Relaxed structures: GeSi9C4

In GeSi9C4, one Si atom in 18 (site 4 of 9) was replaced by P, Ga or As. All runs used one cell of 28 atoms, in which the atoms and the lattice relaxed.

GeSi9C4 (started in Cm), relaxed in PBEsol (doubtful: it relaxed to a cell whose proportions differ from the given one's by over 8%):
28
Lattice="0.0004 -6.6923 0.0014 -7.5435 -1.6726 0.0954 -4.2691 1.675 -7.7324" pbc="T T T"
Si -6.751 -5.017 -7.022
Si -6.751 -1.671 -7.023
C -7.739 -3.344 -6.818
C -7.739 0.002 -6.818
C -3.895 -3.344 -6.126
C -3.895 0.002 -6.127
Si -4.838 -5.017 -5.724
Si -4.838 -1.671 -5.725
Si -8.399 -6.691 -5
Si -8.399 -3.345 -5.001
Si -10.01 -5.018 -4.76
Si -10.01 -1.672 -4.761
C -7.008 -6.691 -3.639
Si -5.939 -5.018 -3.644
C -7.009 -3.345 -3.64
Si -5.939 -1.672 -3.645
Ge -3.559 -3.345 -2.743
Ge -3.559 0.001 -2.744
C -4.618 -5.018 -2.272
C -4.618 -1.672 -2.273
Si -7.786 -6.691 -1.893
Si -7.786 -3.345 -1.894
Si -1.648 -3.345 -1.438
Si -1.648 0.001 -1.439
Si -4.907 -5.019 -0.38
Si -4.907 -1.673 -0.38
Si -6.407 -6.692 -0.027
Si -6.408 -3.346 -0.028

P substituting for Si (site 4 of 9) in GeSi9C4 (Cm), 1 in 18, relaxed in r2SCAN:
28
Lattice="0.001 -6.8214 0.001 -7.4592 -1.7045 0.0675 -4.2498 1.7069 -7.7192" pbc="T T T"
Si -6.722 -5.114 -7.019
Si -6.743 -1.704 -7.034
C -7.705 -3.425 -6.826
C -7.706 0.017 -6.812
C -3.828 -3.408 -6.179
C -3.885 0 -6.109
Si -4.815 -1.7 -5.756
Si -4.804 -5.119 -5.75
Si -8.359 -6.822 -4.978
Si -8.356 -3.407 -4.995
Si -9.883 -5.112 -4.784
Si -9.898 -1.706 -4.785
Si -5.88 -5.106 -3.659
Si -5.874 -1.714 -3.655
C -6.93 -6.823 -3.621
C -6.94 -3.407 -3.642
Ge -3.523 -3.418 -2.751
Ge -3.504 0.01 -2.749
C -4.568 -5.126 -2.281
C -4.554 -1.693 -2.275
Si -7.719 -6.821 -1.878
Si -7.727 -3.409 -1.904
Si -1.622 -3.406 -1.435
Si -1.617 -0.004 -1.422
Si -4.879 -5.089 -0.399
Si -4.877 -1.731 -0.394
P -6.258 -6.82 -0.083
Si -6.341 -3.41 -0.045

P substituting for Si (site 4 of 9) in GeSi9C4 (Cm), 1 in 18, relaxed in PBEsol (doubtful: it relaxed to a cell whose proportions differ from the given one's by over 8%):
28
Lattice="0.0016 -6.7895 0.0003 -7.455 -1.6958 0.0812 -4.233 1.6986 -7.6923" pbc="T T T"
Si -6.705 -5.091 -6.977
Si -6.727 -1.696 -6.992
C -7.681 -3.408 -6.795
C -7.682 0.016 -6.776
C -3.815 -3.392 -6.168
C -3.88 0 -6.089
Si -4.775 -5.09 -5.718
Si -4.786 -1.697 -5.725
Si -8.336 -6.791 -4.951
Si -8.333 -3.39 -4.973
Si -9.873 -5.088 -4.752
Si -9.888 -1.698 -4.754
C -6.911 -6.791 -3.611
Si -5.874 -5.081 -3.641
C -6.923 -3.39 -3.635
Si -5.866 -1.706 -3.636
Ge -3.533 -3.403 -2.738
Ge -3.515 0.011 -2.735
C -4.571 -5.101 -2.26
C -4.554 -1.686 -2.253
Si -7.701 -6.789 -1.872
Si -7.717 -3.392 -1.906
Si -1.619 -3.391 -1.427
Si -1.614 -0.004 -1.413
Si -4.871 -5.06 -0.383
Si -4.867 -1.728 -0.376
P -6.254 -6.789 -0.074
Si -6.351 -3.393 -0.035

Ga substituting for Si (site 4 of 9) in GeSi9C4 (Cm), 1 in 18, relaxed in r2SCAN:
28
Lattice="-0.0002 -6.6531 -0.0004 -7.6202 -1.6635 0.0872 -4.3209 1.6627 -7.788" pbc="T T T"
Si -6.803 -4.989 -7.094
Si -6.796 -1.665 -7.083
C -7.815 -3.322 -6.872
C -7.814 -0.006 -6.887
C -3.923 -0.001 -6.166
C -3.97 -3.327 -6.063
Si -4.91 -4.986 -5.754
Si -4.909 -1.668 -5.749
Si -8.496 -6.647 -5.063
Si -8.496 -3.333 -5.042
Si -10.113 -4.992 -4.797
Si -10.103 -1.662 -4.815
C -7.111 -6.652 -3.676
Si -6.006 -5.002 -3.668
C -7.094 -3.329 -3.656
Si -6.013 -1.652 -3.671
Ge -3.561 -3.317 -2.761
Ge -3.574 -0.01 -2.776
C -4.647 -4.986 -2.31
C -4.667 -1.668 -2.315
Si -7.916 -6.653 -1.945
Si -7.872 -3.328 -1.897
Si -1.677 -0.004 -1.467
Si -1.672 -3.323 -1.449
Si -4.916 -5.006 -0.41
Si -4.919 -1.648 -0.416
Ga -6.564 -6.653 -0.042
Si -6.472 -3.327 -0.035

Ga substituting for Si (site 4 of 9) in GeSi9C4 (Cm), 1 in 18, relaxed in PBEsol (doubtful: it relaxed to a cell whose proportions differ from the given one's by over 8%):
28
Lattice="-0.0004 -6.5829 0.0011 -7.6377 -1.6461 0.1129 -4.3046 1.6468 -7.7652" pbc="T T T"
Si -6.787 -4.936 -7.055
Si -6.783 -1.646 -7.043
C -7.802 -0.003 -6.856
C -7.802 -3.287 -6.838
C -3.913 0 -6.152
C -3.96 -3.29 -6.045
Si -4.891 -4.938 -5.717
Si -4.889 -1.644 -5.713
Si -8.476 -6.575 -5.041
Si -8.475 -3.299 -5.019
Si -10.121 -1.644 -4.77
Si -10.131 -4.938 -4.747
C -7.112 -6.58 -3.66
Si -6.008 -4.949 -3.642
C -7.091 -3.294 -3.642
Si -6.018 -1.633 -3.647
Ge -3.594 -0.012 -2.759
Ge -3.582 -3.28 -2.738
C -4.661 -4.934 -2.279
C -4.686 -1.649 -2.285
Si -7.926 -6.582 -1.94
Si -7.866 -3.293 -1.888
Si -1.68 -0.009 -1.46
Si -1.674 -3.282 -1.438
Si -4.919 -4.963 -0.386
Si -4.924 -1.621 -0.392
Ga -6.602 -6.582 -0.017
Si -6.492 -3.292 -0.013

As substituting for Si (site 4 of 9) in GeSi9C4 (Cm), 1 in 18, relaxed in r2SCAN:
28
Lattice="0.0007 -6.8342 -0.0008 -7.4893 -1.7076 0.0756 -4.2584 1.7081 -7.7555" pbc="T T T"
Si -6.732 -5.123 -7.051
Si -6.74 -1.711 -7.061
C -7.711 -3.427 -6.849
C -7.709 0.009 -6.849
C -3.872 -3.415 -6.116
C -3.887 -0.002 -6.129
Si -4.829 -5.133 -5.753
Si -4.834 -1.702 -5.753
Si -8.384 -6.836 -5.022
Si -8.378 -3.415 -5.015
Si -9.905 -5.123 -4.79
Si -9.923 -1.71 -4.799
Si -5.906 -5.12 -3.664
Si -5.906 -1.713 -3.663
C -6.971 -6.836 -3.648
C -6.968 -3.415 -3.649
Ge -3.525 -3.417 -2.77
Ge -3.521 0.001 -2.766
C -4.571 -5.127 -2.296
C -4.574 -1.706 -2.295
Si -7.833 -6.834 -1.952
Si -7.743 -3.415 -1.899
Si -1.637 -3.394 -1.44
Si -1.638 -0.023 -1.433
Si -4.857 -5.051 -0.407
Si -4.857 -1.782 -0.406
As -6.302 -6.834 -0.114
Si -6.36 -3.417 -0.027

As substituting for Si (site 4 of 9) in GeSi9C4 (Cm), 1 in 18, relaxed in PBEsol (doubtful: it relaxed to a cell whose proportions differ from the given one's by over 8%):
28
Lattice="0.0012 -6.8006 -0.0018 -7.485 -1.6987 0.0898 -4.2409 1.699 -7.7296" pbc="T T T"
Si -6.712 -5.099 -7.01
Si -6.722 -1.704 -7.02
C -7.685 -3.411 -6.817
C -7.683 0.008 -6.815
C -3.859 -3.399 -6.105
C -3.88 -0.003 -6.109
Si -4.799 -5.105 -5.721
Si -4.804 -1.697 -5.721
Si -8.36 -6.803 -5
Si -8.353 -3.398 -4.992
Si -9.892 -5.098 -4.759
Si -9.912 -1.702 -4.766
C -6.953 -6.802 -3.64
Si -5.898 -5.096 -3.646
C -6.949 -3.398 -3.641
Si -5.9 -1.704 -3.644
Ge -3.536 -3.399 -2.758
Ge -3.533 0 -2.752
C -4.572 -5.102 -2.274
C -4.577 -1.698 -2.273
Si -7.83 -6.799 -1.954
Si -7.724 -3.398 -1.897
Si -1.636 -3.371 -1.432
Si -1.636 -0.028 -1.424
Si -4.846 -5.021 -0.391
Si -4.847 -1.778 -0.389
As -6.306 -6.8 -0.109
Si -6.365 -3.4 -0.013
